Orthorhombic GeCu3S2Se2 from first principles

GeCu3S2Se2 was derived from SnCu3S2Se2 (Fmm2) by replacing Sn by Ge.

r2SCAN: meta-GGA DFT (our DFT code), gave the structure
HSE06: hybrid DFT (our DFT code), relaxed for itself
PBEsol: plane-wave DFT (our DFT code), relaxed for itself

Computing times, on virtual CPUs of a shared AMD EPYC server
Method | k-points | One run
r2SCAN (our DFT code) | 7×7×7 | 1.7 min on 1 CPU
PBEsol (our DFT code) | 7×7×7 | 68 s on 1 CPU
r2SCAN+SOC (our DFT code) | 7×7×7 | 2 min on 2 CPUs
HSE06 (our DFT code) | 6×6×6 | 85 s on 6 CPUs
HISS+SOC (our DFT code) | 6×6×6 | 6.3 min on 16 CPUs
One run is the wall time to compute the 8-atom cell from scratch, at fixed geometry with those k-points, plus any analysis of its bands, orbitals and charges, which differs between methods.

The formation energy's elemental references include the S8 molecule. HSE06 tends to make a metal's bands too wide and its moments too large, so a GGA is often nearer to measurement. The density of states is a broadened average over interpolated bands, and can be 20% or more from the value at the Fermi level itself.

data_GeCu3S2Se2
_symmetry_space_group_name_H-M 'Fmm2'
_symmetry_Int_Tables_number 42
_cell_length_a 7.487
_cell_length_b 7.662
_cell_length_c 10.851
_cell_angle_alpha 90
_cell_angle_beta 90
_cell_angle_gamma 90
loop_
_atom_site_label
_atom_site_fract_x
_atom_site_fract_y
_atom_site_fract_z
S1 0.2544 0 0.1154
Cu1 0 0 0.001
Cu2 0.25 0.25 0.2272
Se1 0 0.2542 0.3635
Ge1 0 0 0.4918

Property | Method and value
Formation energy (eV/atom) | r2SCAN gives −0.375, HSE06 gives −0.356, PBEsol gives −0.307
Volume per atom (Å³) | r2SCAN gives 19.45, HSE06 gives 19.76, PBEsol gives 19.05
Bulk modulus (GPa) | r2SCAN gives 79, PBEsol gives 83
Density of states at E_F (states/eV per atom) | r2SCAN gives 0.54, HSE06 gives 0.39, PBEsol gives 0.49
Shear modulus (GPa) | r2SCAN gives 30, PBEsol gives 29

It has no band gap in r2SCAN, and the states at the Fermi level are mainly Cu d, Se p and S p. It has none in HSE06 or HISS+SOC either. VdW-DF2 in the program VASP disagrees on the volume per atom, giving 22.16 Å³. Local-orbital vdW-DF in the program SIESTA disagrees on the volume per atom, giving 22.10 Å³.

At 0 K, PBEsol finds no imaginary vibration at the zone centre.